Relaxed structures: TiTa3

In TiTa3, every Ti atom was replaced by Sc, Zr or Hf. Each began in the structure of TiTa3, and the atoms and the lattice relaxed within its symmetry.

TiTa3 (Fm-3m), relaxed in PBEsol (our DFT code):
{"group": "Fm-3m", "cell": {"a": 6.519}, "sites": [["Ta", "4b", 0, 0, 0.5], ["Ta", "8c", 0.25, 0.25, 0.25], ["Ti", "4a", 0, 0, 0]]}

TiTa3 (Fm-3m), relaxed in BEEF-vdW (VASP):
{"group": "Fm-3m", "cell": {"a": 6.605}, "sites": [["Ta", "4b", 0, 0, 0.5], ["Ta", "8c", 0.25, 0.25, 0.25], ["Ti", "4a", 0, 0, 0]]}

TiTa3 (Fm-3m), relaxed in LDA (Quantum ESPRESSO):
{"group": "Fm-3m", "cell": {"a": 6.457}, "sites": [["Ta", "4b", 0, 0, 0.5], ["Ta", "8c", 0.25, 0.25, 0.25], ["Ti", "4a", 0, 0, 0]]}

TiTa3 (Fm-3m), relaxed in r2SCAN (our DFT code):
{"group": "Fm-3m", "cell": {"a": 6.576}, "sites": [["Ta", "4b", 0, 0, 0.5], ["Ta", "8c", 0.25, 0.25, 0.25], ["Ti", "4a", 0, 0, 0]]}

TiTa3 (Fm-3m), relaxed in sX-LDA (VASP):
{"group": "Fm-3m", "cell": {"a": 6.467}, "sites": [["Ta", "4b", 0, 0, 0.5], ["Ta", "8c", 0.25, 0.25, 0.25], ["Ti", "4a", 0, 0, 0]]}

TiTa3 (Fm-3m), relaxed in HSE06 (our DFT code):
{"group": "Fm-3m", "cell": {"a": 6.582}, "sites": [["Ta", "4b", 0, 0, 0.5], ["Ta", "8c", 0.25, 0.25, 0.25], ["Ti", "4a", 0, 0, 0]]}

TiTa3 (Fm-3m), relaxed in AM05 (SIESTA):
{"group": "Fm-3m", "cell": {"a": 6.523}, "sites": [["Ta", "4b", 0, 0, 0.5], ["Ta", "8c", 0.25, 0.25, 0.25], ["Ti", "4a", 0, 0, 0]]}

ScTa3 (Fm-3m), unstable to distortion according to a learned potential, relaxed in PBEsol (our DFT code):
{"group": "Fm-3m", "cell": {"a": 6.646}, "sites": [["Sc", "4a", 0, 0, 0], ["Ta", "4b", 0, 0, 0.5], ["Ta", "8c", 0.25, 0.25, 0.25]]}

ScTa3 (Fm-3m), unstable to distortion according to a learned potential, relaxed in BEEF-vdW (VASP):
{"group": "Fm-3m", "cell": {"a": 6.735}, "sites": [["Sc", "4a", 0, 0, 0], ["Ta", "4b", 0, 0, 0.5], ["Ta", "8c", 0.25, 0.25, 0.25]]}

ScTa3 (Fm-3m), unstable to distortion according to a learned potential, relaxed in r2SCAN (our DFT code):
{"group": "Fm-3m", "cell": {"a": 6.711}, "sites": [["Sc", "4a", 0, 0, 0], ["Ta", "4b", 0, 0, 0.5], ["Ta", "8c", 0.25, 0.25, 0.25]]}

ScTa3 (Fm-3m), unstable to distortion according to a learned potential, relaxed in sX-LDA (VASP):
{"group": "Fm-3m", "cell": {"a": 6.612}, "sites": [["Sc", "4a", 0, 0, 0], ["Ta", "4b", 0, 0, 0.5], ["Ta", "8c", 0.25, 0.25, 0.25]]}

ScTa3 (Fm-3m), unstable to distortion according to a learned potential, relaxed in HSE06 (our DFT code):
{"group": "Fm-3m", "cell": {"a": 6.73}, "sites": [["Sc", "4a", 0, 0, 0], ["Ta", "4b", 0, 0, 0.5], ["Ta", "8c", 0.25, 0.25, 0.25]]}

ScTa3 (Fm-3m), unstable to distortion according to a learned potential, relaxed in AM05 (SIESTA):
{"group": "Fm-3m", "cell": {"a": 6.649}, "sites": [["Sc", "4a", 0, 0, 0], ["Ta", "4b", 0, 0, 0.5], ["Ta", "8c", 0.25, 0.25, 0.25]]}

ZrTa3 (Fm-3m), relaxed in PBEsol (our DFT code):
{"group": "Fm-3m", "cell": {"a": 6.669}, "sites": [["Ta", "4b", 0, 0, 0.5], ["Ta", "8c", 0.25, 0.25, 0.25], ["Zr", "4a", 0, 0, 0]]}

ZrTa3 (Fm-3m), relaxed in BEEF-vdW (VASP):
{"group": "Fm-3m", "cell": {"a": 6.76}, "sites": [["Ta", "4b", 0, 0, 0.5], ["Ta", "8c", 0.25, 0.25, 0.25], ["Zr", "4a", 0, 0, 0]]}

ZrTa3 (Fm-3m), relaxed in r2SCAN (our DFT code):
{"group": "Fm-3m", "cell": {"a": 6.726}, "sites": [["Ta", "4b", 0, 0, 0.5], ["Ta", "8c", 0.25, 0.25, 0.25], ["Zr", "4a", 0, 0, 0]]}

ZrTa3 (Fm-3m), relaxed in sX-LDA (VASP):
{"group": "Fm-3m", "cell": {"a": 6.626}, "sites": [["Ta", "4b", 0, 0, 0.5], ["Ta", "8c", 0.25, 0.25, 0.25], ["Zr", "4a", 0, 0, 0]]}

ZrTa3 (Fm-3m), relaxed in HSE06 (our DFT code):
{"group": "Fm-3m", "cell": {"a": 6.74}, "sites": [["Ta", "4b", 0, 0, 0.5], ["Ta", "8c", 0.25, 0.25, 0.25], ["Zr", "4a", 0, 0, 0]]}

ZrTa3 (Fm-3m), relaxed in AM05 (SIESTA):
{"group": "Fm-3m", "cell": {"a": 6.671}, "sites": [["Ta", "4b", 0, 0, 0.5], ["Ta", "8c", 0.25, 0.25, 0.25], ["Zr", "4a", 0, 0, 0]]}

HfTa3 (Fm-3m), relaxed in PBEsol (our DFT code):
{"group": "Fm-3m", "cell": {"a": 6.653}, "sites": [["Hf", "4a", 0, 0, 0], ["Ta", "4b", 0, 0, 0.5], ["Ta", "8c", 0.25, 0.25, 0.25]]}

HfTa3 (Fm-3m), relaxed in BEEF-vdW (VASP):
{"group": "Fm-3m", "cell": {"a": 6.743}, "sites": [["Hf", "4a", 0, 0, 0], ["Ta", "4b", 0, 0, 0.5], ["Ta", "8c", 0.25, 0.25, 0.25]]}

HfTa3 (Fm-3m), relaxed in LDA (Quantum ESPRESSO):
{"group": "Fm-3m", "cell": {"a": 6.59}, "sites": [["Hf", "4a", 0, 0, 0], ["Ta", "4b", 0, 0, 0.5], ["Ta", "8c", 0.25, 0.25, 0.25]]}

HfTa3 (Fm-3m), relaxed in r2SCAN (our DFT code):
{"group": "Fm-3m", "cell": {"a": 6.709}, "sites": [["Hf", "4a", 0, 0, 0], ["Ta", "4b", 0, 0, 0.5], ["Ta", "8c", 0.25, 0.25, 0.25]]}

HfTa3 (Fm-3m), relaxed in sX-LDA (VASP):
{"group": "Fm-3m", "cell": {"a": 6.576}, "sites": [["Hf", "4a", 0, 0, 0], ["Ta", "4b", 0, 0, 0.5], ["Ta", "8c", 0.25, 0.25, 0.25]]}

HfTa3 (Fm-3m), relaxed in HSE06 (our DFT code):
{"group": "Fm-3m", "cell": {"a": 6.725}, "sites": [["Hf", "4a", 0, 0, 0], ["Ta", "4b", 0, 0, 0.5], ["Ta", "8c", 0.25, 0.25, 0.25]]}

HfTa3 (Fm-3m), relaxed in AM05 (SIESTA):
{"group": "Fm-3m", "cell": {"a": 6.654}, "sites": [["Hf", "4a", 0, 0, 0], ["Ta", "4b", 0, 0, 0.5], ["Ta", "8c", 0.25, 0.25, 0.25]]}

ZrTa3 (Fm-3m), held on the lattice of TiTa3, relaxed in PBEsol (our DFT code):
{"group": "Fm-3m", "cell": {"a": 6.519}, "sites": [["Ta", "4b", 0, 0, 0.5], ["Ta", "8c", 0.25, 0.25, 0.25], ["Zr", "4a", 0, 0, 0]]}

ZrTa3 (Fm-3m), held on the lattice of TiTa3, relaxed in BEEF-vdW (VASP):
{"group": "Fm-3m", "cell": {"a": 6.605}, "sites": [["Ta", "4b", 0, 0, 0.5], ["Ta", "8c", 0.25, 0.25, 0.25], ["Zr", "4a", 0, 0, 0]]}

ZrTa3 (Fm-3m), held on the lattice of TiTa3, relaxed in r2SCAN (our DFT code):
{"group": "Fm-3m", "cell": {"a": 6.576}, "sites": [["Ta", "4b", 0, 0, 0.5], ["Ta", "8c", 0.25, 0.25, 0.25], ["Zr", "4a", 0, 0, 0]]}

ZrTa3 (Fm-3m), held on the lattice of TiTa3, relaxed in sX-LDA (VASP):
{"group": "Fm-3m", "cell": {"a": 6.467}, "sites": [["Ta", "4b", 0, 0, 0.5], ["Ta", "8c", 0.25, 0.25, 0.25], ["Zr", "4a", 0, 0, 0]]}

ZrTa3 (Fm-3m), held on the lattice of TiTa3, relaxed in HSE06 (our DFT code):
{"group": "Fm-3m", "cell": {"a": 6.582}, "sites": [["Ta", "4b", 0, 0, 0.5], ["Ta", "8c", 0.25, 0.25, 0.25], ["Zr", "4a", 0, 0, 0]]}

ZrTa3 (Fm-3m), held on the lattice of TiTa3, relaxed in AM05 (SIESTA):
{"group": "Fm-3m", "cell": {"a": 6.523}, "sites": [["Ta", "4b", 0, 0, 0.5], ["Ta", "8c", 0.25, 0.25, 0.25], ["Zr", "4a", 0, 0, 0]]}
